MnNiSb6 (C2/m)

The starting structure is that of FeNiSb6 (C2/m), with Fe replaced by Mn.

VASP relaxed the atoms and the lattice in PBE, with PBE PAW potentials (Mn_pv, Ni_pv, Sb), a 520 eV cutoff, Gaussian smearing of 0.1 eV and 4×4×4 k-points along the computed cell's own vectors. The spins are collinear and spin–orbit coupling is left out, so no moment has an orbital part. An atom's moment is the part within a sphere round it, so the atoms' moments needn't add up to the cell's. In a test, such moments on V to Ni lay typically 0.2 to 0.4 μB from measured ordered moments. In a test, a search of spin orders like the one below ended with antiparallel spins for three in four known antiferromagnets, and with parallel ones for seven in eight ferromagnets.

Computing times, on virtual CPUs of a shared Intel Xeon server
Method | k-points | Work | Runs | Total CPU time
PBE (VASP) | 4×4×4 | 1 cell of 16 atoms, relaxed | 7 | 4 h
A total includes any relaxation, mostly from another method's geometry, and further runs for band edges, spin states, other properties or references, whose cells and meshes can differ.

The PBE formation energy is against the pure elements, each relaxed by the same method, and has no fitted corrections. In a test on known compounds, such values lay typically 0.05 eV per atom from measured enthalpies, and over 0.18 in one case of ten. It doesn't show whether the crystal is stable against other compounds.

Property | Method and value
Net spin moment of the 16-atom cell | PBE gives 0.00 μB
Formation energy | PBE gives −0.084 eV/atom
Volume | PBE gives 24.83 Å³ per atom

In PBE the state given has antiparallel spins that cancel, and no gap or one of under 0.1 eV. Its spins started with sizes of 4 μB on Mn. The crystal was first relaxed from a start with parallel spins, and one other pattern of signs was then tried at that geometry. That lay 35 meV per atom of Mn below the first state, so it was relaxed in its turn and is the one given. The first had parallel spins, with a net moment of 2.16 μB for this cell. An order that wasn't tried may lie lower. The relaxation kept the symmetry of the atoms and their starting spins. Any distortions of under 0.02 Å were then averaged out.

The crystal is monoclinic (C2/m). Its 16-atom cell in POSCAR format:
MnNiSb6
1.0
6.5119 -4.6363 0.0017
6.5119 4.6363 0.0017
-6.505 0 6.5773
Mn Ni Sb
2 2 12
Direct
0.5 0 0
0 0.5 0
0 0.5 0.5
0.5 0 0.5
0.664 0.664 0.8225
0.336 0.336 0.1775
0.6628 0.6628 0.5047
0.3372 0.3372 0.4953
0.1583 0.8422 0.6639
0.8417 0.1578 0.3361
0.8422 0.1583 0.6639
0.1578 0.8417 0.3361
0.8213 0.4947 0.1587
0.1787 0.5053 0.8413
0.5053 0.1787 0.8413
0.4947 0.8213 0.1587

Spin moments in μB, in the same order of atoms:
PBE: 2.10 −2.10 0.00 0.00 0.00 0.00 0.00 0.00 −0.04 −0.04 0.04 0.04 0.04 0.04 −0.04 −0.04